Relaxed structures: SnGe2Si5

In SnGe2Si5, a fraction x of the Sn atoms was replaced by Pb. Every composition used one cell of 16 atoms with 2 of these sites, and the atoms and the lattice relaxed.

SnGe2Si5 (I-42m), relaxed in HSE06 (VASP):
{"group": "I-42m", "cell": {"a": 5.632, "c": 11.227}, "sites": [["Ge", "4d", 0, 0.5, 0.25], ["Si", "2a", 0, 0, 0], ["Si", "8i", 0.2337, 0.2337, 0.1281], ["Sn", "2b", 0, 0, 0.5]]}

SnGe2Si5 (started in I-42m), relaxed in PBEsol (GPAW):
{"group": "Fmm2", "cell": {"a": 7.973, "b": 7.98, "c": 11.221}, "sites": [["Ge", "8b", 0.25, 0.25, 0.25], ["Si", "4a", 0, 0, 0.9999], ["Si", "8c", 0, 0.2337, 0.8721], ["Si", "8d", 0.2336, 0, 0.128], ["Sn", "4a", 0, 0, 0.5]]}

SnGe2Si5 (started in I-42m), relaxed in optB88-vdW (VASP):
{"group": "Fmm2", "cell": {"a": 8.063, "b": 8.068, "c": 11.337}, "sites": [["Ge", "8b", 0.25, 0.25, 0.25], ["Si", "4a", 0, 0, 0.9999], ["Si", "8c", 0, 0.2327, 0.8725], ["Si", "8d", 0.2326, 0, 0.1275], ["Sn", "4a", 0, 0, 0.5001]]}

SnPbGe4Si10 (Amm2), relaxed in PBEsol (GPAW):
{"group": "Amm2", "cell": {"a": 8.006, "b": 7.998, "c": 11.251}, "sites": [["Ge", "8f", 0.2511, 0.25, 0.25], ["Pb", "2a", 0, 0, 0.5001], ["Si", "2a", 0, 0, 0.9998], ["Si", "2b", 0.5, 0, 0.5], ["Si", "4c", 0.2339, 0, 0.8721], ["Si", "4c", 0.2706, 0, 0.3704], ["Si", "4d", 0, 0.2297, 0.1302], ["Si", "4e", 0.5, 0.2333, 0.6273], ["Sn", "2b", 0.5, 0, 0]]}

SnPbGe4Si10 (Amm2), relaxed in optB88-vdW (VASP):
{"group": "Amm2", "cell": {"a": 8.103, "b": 8.097, "c": 11.372}, "sites": [["Ge", "8f", 0.2513, 0.25, 0.25], ["Pb", "2a", 0, 0, 0.5001], ["Si", "2a", 0, 0, 0.9999], ["Si", "2b", 0.5, 0, 0.4999], ["Si", "4c", 0.2329, 0, 0.8726], ["Si", "4c", 0.2728, 0, 0.3704], ["Si", "4d", 0, 0.2277, 0.1303], ["Si", "4e", 0.5, 0.2321, 0.6266], ["Sn", "2b", 0.5, 0, 0.0001]]}

PbGe2Si5 (Fmm2), relaxed in HSE06 (VASP):
{"group": "Fmm2", "cell": {"a": 8.012, "b": 8.013, "c": 11.286}, "sites": [["Ge", "8b", 0.25, 0.25, 0.25], ["Pb", "4a", 0, 0, 0.5], ["Si", "4a", 0, 0, 0], ["Si", "8c", 0, 0.2297, 0.8705], ["Si", "8d", 0.2297, 0, 0.1295]]}

PbGe2Si5 (Fmm2), relaxed in PBEsol (GPAW):
{"group": "Fmm2", "cell": {"a": 8.024, "b": 8.032, "c": 11.28}, "sites": [["Ge", "8b", 0.25, 0.25, 0.25], ["Pb", "4a", 0, 0, 0.5001], ["Si", "4a", 0, 0, 0.9998], ["Si", "8c", 0, 0.2296, 0.8705], ["Si", "8d", 0.2293, 0, 0.1296]]}

PbGe2Si5 (Fmm2), relaxed in r2SCAN (VASP):
{"group": "Fmm2", "cell": {"a": 8.022, "b": 8.03, "c": 11.284}, "sites": [["Ge", "8b", 0.25, 0.25, 0.25], ["Pb", "4a", 0, 0, 0.5001], ["Si", "4a", 0, 0, 0.9999], ["Si", "8c", 0, 0.2294, 0.8703], ["Si", "8d", 0.2292, 0, 0.1298]]}

PbGe2Si5 (Fmm2), relaxed in optB88-vdW (VASP):
{"group": "Fmm2", "cell": {"a": 8.132, "b": 8.138, "c": 11.407}, "sites": [["Ge", "8b", 0.25, 0.25, 0.25], ["Pb", "4a", 0, 0, 0.5002], ["Si", "4a", 0, 0, 0.9998], ["Si", "8c", 0, 0.2275, 0.8705], ["Si", "8d", 0.2271, 0, 0.1295]]}
